Trigonal Au2Ag3 from first principles

The starting structure is a calculated one from the Alexandria database (agm003194879).

We optimised the atoms and lattice with plane-wave r2SCAN in our DFT code, keeping the symmetry. For comparison we relaxed it with PBEsol (our DFT code) and the machine-learned potential PET-MAD-S 1.6.

Computing times, on virtual CPUs of a shared AMD EPYC server
Method | k-points | One run
r2SCAN (our DFT code) | 14×14×14 | 1.9 min on 1 CPU
r2SCAN (VASP) | 14×14×14 | not given
PBEsol (our DFT code) | 14×14×14 | 61 s on 1 CPU
r2SCAN-L (VASP) | 14×14×14 | not given
SCAN+rVV10 (VASP) | 14×14×14 | not given
r2SCAN+SOC (our DFT code) | 14×14×14 | 1.7 min on 6 CPUs
HSE06 (our DFT code) | 13×13×13 | 52 s on 16 CPUs
PET-MAD-S 1.6 | n/a | under 1 s on 1 CPU
One run is the wall time to compute the 5-atom cell from scratch, at fixed geometry with those k-points, plus any analysis of its bands, orbitals and charges, which differs between methods.

The density of states is a broadened average over interpolated bands, and can be 20% or more from the value at the Fermi level itself.

data_Au2Ag3
_symmetry_space_group_name_H-M 'R-3m'
_symmetry_Int_Tables_number 166
_cell_length_a 2.916
_cell_length_b 2.916
_cell_length_c 35.37
_cell_angle_alpha 90
_cell_angle_beta 90
_cell_angle_gamma 120
loop_
_atom_site_label
_atom_site_fract_x
_atom_site_fract_y
_atom_site_fract_z
Ag1 0 0 0
Ag2 0 0 0.1996
Au1 0 0 0.4

Property | r2SCAN | PBEsol | PET-MAD-S 1.6
Formation energy (eV/atom) | −0.047 | −0.036 | −0.040
Volume per atom (Å³) | 17.36 | 16.77 | 17.55
Bulk modulus (GPa) | n/a | 141 | 106
Density of states at E_F (states/eV per atom) | 0.25 | 0.27 | n/a
Shear modulus (GPa) | n/a | n/a | 27
Debye temperature from elasticity (K) | n/a | n/a | 184
Highest phonon at Γ (cm⁻¹) | n/a | 171 | 153

It has no band gap in r2SCAN. It has none in HSE06 either.

At 0 K, PBEsol finds no imaginary vibration at the zone centre.